Relaxed structures: TiTaAl6

In TiTaAl6, every Ta atom was replaced by Nb, Mo or W. Each began in the structure of TiTaAl6, and the atoms and the lattice relaxed within its symmetry.

TiTaAl6 (P4/mmm), relaxed in PBEsol:
{"group": "P4/mmm", "cell": {"a": 3.818, "c": 8.55}, "sites": [["Al", "1b", 0, 0, 0.5], ["Al", "1c", 0.5, 0.5, 0], ["Al", "4i", 0, 0.5, 0.2514], ["Ta", "1a", 0, 0, 0], ["Ti", "1d", 0.5, 0.5, 0.5]]}

TiNbAl6 (P4/mmm), relaxed in PBEsol:
{"group": "P4/mmm", "cell": {"a": 3.816, "c": 8.58}, "sites": [["Al", "1b", 0, 0, 0.5], ["Al", "1c", 0.5, 0.5, 0], ["Al", "4i", 0, 0.5, 0.2519], ["Nb", "1a", 0, 0, 0], ["Ti", "1d", 0.5, 0.5, 0.5]]}
